Relaxed structures: SrCaTiZrO6

In SrCaTiZrO6, every Sr atom was replaced by Ba or Pb. Each began in the structure of SrCaTiZrO6, and the atoms and the lattice relaxed within its symmetry.

SrCaTiZrO6 (F-43m), unstable to distortion according to a learned potential, relaxed in TPSS (VASP):
{"group": "F-43m", "cell": {"a": 8.045}, "sites": [["Ca", "4d", 0.25, 0.25, 0.75], ["O", "24f", 0, 0, 0.2429], ["Sr", "4c", 0.25, 0.25, 0.25], ["Ti", "4a", 0, 0, 0], ["Zr", "4b", 0, 0, 0.5]]}

BaCaTiZrO6 (F-43m), unstable to distortion according to a learned potential, relaxed in TPSS (VASP):
{"group": "F-43m", "cell": {"a": 8.111}, "sites": [["Ba", "4c", 0.25, 0.25, 0.25], ["Ca", "4d", 0.25, 0.25, 0.75], ["O", "24f", 0, 0, 0.243], ["Ti", "4a", 0, 0, 0], ["Zr", "4b", 0, 0, 0.5]]}

PbCaTiZrO6 (F-43m), unstable to distortion according to a learned potential, relaxed in r2SCAN (VASP):
{"group": "F-43m", "cell": {"a": 8.034}, "sites": [["Ca", "4d", 0.25, 0.25, 0.75], ["O", "24f", 0, 0, 0.2425], ["Pb", "4c", 0.25, 0.25, 0.25], ["Ti", "4a", 0, 0, 0], ["Zr", "4b", 0, 0, 0.5]]}

PbCaTiZrO6 (F-43m), unstable to distortion according to a learned potential, relaxed in TPSS (VASP):
{"group": "F-43m", "cell": {"a": 8.051}, "sites": [["Ca", "4d", 0.25, 0.25, 0.75], ["O", "24f", 0, 0, 0.2428], ["Pb", "4c", 0.25, 0.25, 0.25], ["Ti", "4a", 0, 0, 0], ["Zr", "4b", 0, 0, 0.5]]}

BaCaTiZrO6 (F-43m), held on the lattice of SrCaTiZrO6, relaxed in r2SCAN (VASP):
{"group": "F-43m", "cell": {"a": 8.015}, "sites": [["Ba", "4c", 0.25, 0.25, 0.25], ["Ca", "4d", 0.25, 0.25, 0.75], ["O", "24f", 0, 0, 0.2426], ["Ti", "4a", 0, 0, 0], ["Zr", "4b", 0, 0, 0.5]]}

BaCaTiZrO6 (F-43m), held on the lattice of SrCaTiZrO6, relaxed in PBE (VASP):
{"group": "F-43m", "cell": {"a": 8.066}, "sites": [["Ba", "4c", 0.25, 0.25, 0.25], ["Ca", "4d", 0.25, 0.25, 0.75], ["O", "24f", 0, 0, 0.2428], ["Ti", "4a", 0, 0, 0], ["Zr", "4b", 0, 0, 0.5]]}

BaCaTiZrO6 (F-43m), held on the lattice of SrCaTiZrO6, relaxed in TPSS (VASP):
{"group": "F-43m", "cell": {"a": 8.045}, "sites": [["Ba", "4c", 0.25, 0.25, 0.25], ["Ca", "4d", 0.25, 0.25, 0.75], ["O", "24f", 0, 0, 0.2429], ["Ti", "4a", 0, 0, 0], ["Zr", "4b", 0, 0, 0.5]]}
